Relaxed structures: KCuF3

One point defect at a time was put into KCuF3: F vacancy; Cu vacancy. The perfect cell has 40 atoms. Its lattice was held, and the atoms relaxed.

KCuF3 (Pm-3m), relaxed in r2SCAN+rVV10:
{"group": "Pm-3m", "cell": {"a": 3.98}, "sites": [["Cu", "1b", 0.5, 0.5, 0.5], ["F", "3c", 0, 0.5, 0.5], ["K", "1a", 0, 0, 0]]}

A neutral F vacancy in KCuF3 (Pm-3m), 40-atom cell, relaxed in r2SCAN:
{"group": "P4/mmm", "cell": {"a": 7.998, "c": 7.998}, "sites": [["Cu", "2g", 0, 0, 0.2403], ["Cu", "2h", 0.5, 0.5, 0.2526], ["Cu", "4i", 0, 0.5, 0.248], ["F", "1b", 0, 0, 0.5], ["F", "1c", 0.5, 0.5, 0], ["F", "1d", 0.5, 0.5, 0.5], ["F", "2e", 0, 0.5, 0.5], ["F", "2f", 0, 0.5, 0], ["F", "8s", 0, 0.2396, 0.2316], ["F", "8t", 0.2469, 0.5, 0.2513], ["K", "4j", 0.2583, 0.2583, 0], ["K", "4k", 0.2461, 0.2461, 0.5]]}

A neutral F vacancy in KCuF3 (Pm-3m), 40-atom cell, relaxed in PBEsol:
{"group": "P4/mmm", "cell": {"a": 7.998, "c": 7.998}, "sites": [["Cu", "2g", 0, 0, 0.2418], ["Cu", "2h", 0.5, 0.5, 0.2524], ["Cu", "4i", 0, 0.5, 0.2479], ["F", "1b", 0, 0, 0.5], ["F", "1c", 0.5, 0.5, 0], ["F", "1d", 0.5, 0.5, 0.5], ["F", "2e", 0, 0.5, 0.5], ["F", "2f", 0, 0.5, 0], ["F", "8s", 0, 0.2405, 0.2321], ["F", "8t", 0.2474, 0.5, 0.2511], ["K", "4j", 0.2581, 0.2581, 0], ["K", "4k", 0.2465, 0.2465, 0.5]]}

A neutral F vacancy in KCuF3 (Pm-3m), 40-atom cell, relaxed in r2SCAN+rVV10:
{"group": "P4/mmm", "cell": {"a": 7.959, "c": 7.959}, "sites": [["Cu", "2g", 0, 0, 0.2389], ["Cu", "2h", 0.5, 0.5, 0.2526], ["Cu", "4i", 0, 0.5, 0.2482], ["F", "1b", 0, 0, 0.5], ["F", "1c", 0.5, 0.5, 0], ["F", "1d", 0.5, 0.5, 0.5], ["F", "2e", 0, 0.5, 0.5], ["F", "2f", 0, 0.5, 0], ["F", "8s", 0, 0.2402, 0.2316], ["F", "8t", 0.247, 0.5, 0.2515], ["K", "4j", 0.2581, 0.2581, 0], ["K", "4k", 0.2458, 0.2458, 0.5]]}

A neutral Cu vacancy in KCuF3 (Pm-3m), 40-atom cell, relaxed in r2SCAN:
{"group": "Pm-3m", "cell": {"a": 7.998}, "sites": [["Cu", "1b", 0.5, 0.5, 0.5], ["Cu", "3c", 0, 0.5, 0.5], ["Cu", "3d", 0, 0, 0.5], ["F", "6e", 0, 0, 0.2745], ["F", "6f", 0.2519, 0.5, 0.5], ["F", "12h", 0, 0.2562, 0.5], ["K", "8g", 0.2405, 0.2405, 0.2405]]}

A neutral Cu vacancy in KCuF3 (Pm-3m), 40-atom cell, relaxed in PBEsol:
{"group": "Pm-3m", "cell": {"a": 7.998}, "sites": [["Cu", "1b", 0.5, 0.5, 0.5], ["Cu", "3c", 0, 0.5, 0.5], ["Cu", "3d", 0, 0, 0.5], ["F", "6e", 0, 0, 0.2737], ["F", "6f", 0.252, 0.5, 0.5], ["F", "12h", 0, 0.2565, 0.5], ["K", "8g", 0.2398, 0.2398, 0.2398]]}

A neutral Cu vacancy in KCuF3 (Pm-3m), 40-atom cell, relaxed in r2SCAN+rVV10:
{"group": "Pm-3m", "cell": {"a": 7.959}, "sites": [["Cu", "1b", 0.5, 0.5, 0.5], ["Cu", "3c", 0, 0.5, 0.5], ["Cu", "3d", 0, 0, 0.5], ["F", "6e", 0, 0, 0.2733], ["F", "6f", 0.2517, 0.5, 0.5], ["F", "12h", 0, 0.2559, 0.5], ["K", "8g", 0.2406, 0.2406, 0.2406]]}
